YNiIn5 (P4/mmm)

YNiIn5 was modelled from YCoIn5 (P4/mmm) by replacing Co by Ni.

Method
VASP relaxed the cell in r2SCAN, with PBE PAW potentials (Ni, Y_sv, In_d), a 450 eV cutoff, Gaussian smearing of 0.1 eV. A copy was also relaxed with PBEsol (VASP) and the machine-learned potential PET-OMat-S.

Computing times, on virtual CPUs of a shared Intel Xeon server
Method | k-points | One run
r2SCAN (VASP) | 9×9×5 | not given
PBEsol (VASP) | 9×9×5 | not given
rSCAN (VASP) | 9×9×5 | not given
PET-OMat-S | n/a | under 1 s on 1 CPU
PBEsol+DMFT (w2dynamics) | 8×8×6 | 8.4 min on 8 CPUs
One run is the wall time to compute the 7-atom cell from scratch, at fixed geometry with those k-points, plus any analysis of its bands, orbitals and charges, which differs between methods. DMFT's k-points and times are for primitive cells, which can have fewer atoms, and one run covers its bands and all the iterations of its loop.

The properties listed below are for a state with no moment on Ni. Optical values are for the mean permittivity over polarisations, from direct transitions, broadened by 0.1 eV or more, and lack excitons, local fields and phonons. They have a k-mesh of their own (14×14×8), which can leave them a few per cent off. Free electrons have Gaussian fillings of 0.2 eV here, and an assumed damping of 0.1 eV. In tests on known metals, the reflectance of orange or red light was typically 5 points off, but up to 30 in coloured ones such as copper and gold. In tests on known crystals, the index and extinction at 193 nm were typically 0.1 off, and at times 0.6. The density of states is a broadened average over interpolated bands, and can be 20% or more from the value at the Fermi level itself.

Structure
The crystal is tetragonal (P4/mmm). Its primitive cell in extended XYZ format, in Å:
7
Lattice="0 3.2391 -3.2391 0 3.2391 3.2391 7.454 0 0" pbc="T T T"
Ni 3.727 0 0
Y 0 0 0
In 0 3.239 0
In 2.275 1.62 1.62
In 5.179 1.62 1.62
In 2.275 1.62 -1.62
In 5.179 1.62 -1.62

Properties
Property | r2SCAN | PBEsol | PET-OMat-S
Formation energy (eV/atom) | −0.391 | −0.352 | −0.311
Volume per atom (Å³) | 22.34 | 21.74 | 22.87
Reflectance at 589 nm (%) | 63.8 | 65.5 | n/a
Refractive index at 589 nm | 3.30 | 3.26 | n/a
Extinction coefficient at 193 nm | 2.23 | 2.20 | n/a
Bulk modulus (GPa) | n/a | n/a | 61
Density of states at E_F (states/eV per atom) | 0.43 | 0.45 | n/a

It has no band gap in r2SCAN. Dynamical mean-field theory (PBEsol+DMFT in w2dynamics; U = 8.5 eV and J = 0.93 eV on Ni d) describes the paramagnet at 600 K. Such results depend on U and J. The paramagnet is a Fermi liquid. It has a mass enhancement of 1.1 and no large unscreened d moment.

Stability
At 0 K, PET-OMat-S finds no imaginary vibration in a supercell of 56 atoms.